HfZr2Ru3Co3Al3 (Imm2)

HfZr2Ru3Co3Al3 was derived from HfRuCoAl (F-43m) by replacing 66.7% of the Hf by Zr in an ordered pattern.

r2SCAN: meta-GGA DFT, gave the structure
HSE06: hybrid DFT, relaxed for itself
PBEsol: plane-wave DFT, relaxed for itself
PET-OMat-S: machine-learned potential, relaxed for itself

Computing times, on virtual CPUs of a shared AMD EPYC server
Method | k-points | One run
r2SCAN | 7×7×7 | 3.7 min on 2 CPUs
PBEsol | 7×7×7 | 3.4 min on 1 CPU
r2SCAN+rVV10 | 7×7×7 | 2.1 min on 1 CPU
HSE06 | 7×7×7 | 4 min on 16 CPUs
HISS | 7×7×7 | 4.1 min on 16 CPUs
PET-OMat-S | n/a | under 1 s on 1 CPU
One run is the wall time to compute the 12-atom cell from scratch, at fixed geometry with those k-points, plus any analysis of its bands, orbitals and charges, which differs between methods.

The properties listed below are for a state with no moment on Co. The density of states is a broadened average over interpolated bands, and can be 20% or more from the value at the Fermi level itself.

Orthorhombic, Imm2 (No. 44), with a = 4.338 Å, b = 13.021 Å, c = 6.136 Å
Al 2b (1/2, 0, 0.000), 4d (0, 0.1660, 0.500)
Co 4d (0, 0.3339, 0.249), 2a (0, 0, 0.252)
Ru 4d (0, 0.3338, 0.751), 2a (0, 0, 0.749)
Zr 4d (0, 0.1667, 0.000)
Hf 2b (0, 1/2, 0.000)

Band gap (eV): r2SCAN gives 0.08, HSE06 gives 0.66, PBEsol gives 0.00
Formation energy (eV/atom): r2SCAN gives −0.648, HSE06 gives −0.705, PBEsol gives −0.634, PET-OMat-S gives −0.638
Volume per atom (Å³): r2SCAN gives 14.44, HSE06 gives 14.33, PBEsol gives 14.23, PET-OMat-S gives 14.67
Bulk modulus (GPa): r2SCAN gives 196, PBEsol gives 198, PET-OMat-S gives 180
Density of states within 0.4 eV of E_F (states/eV per atom): PBEsol gives 0.28
Shear modulus (GPa): r2SCAN gives 111, PBEsol gives 101, PET-OMat-S gives 89
Debye temperature from elasticity (K): r2SCAN gives 483, PBEsol gives 460, PET-OMat-S gives 435

The r2SCAN gap is so narrow that the bands may be crossed or inverted. The hybrid HISS in a DFT program disagrees on the band gap, giving 0.95 eV.

At 0 K, PBEsol finds no imaginary vibration at the zone centre.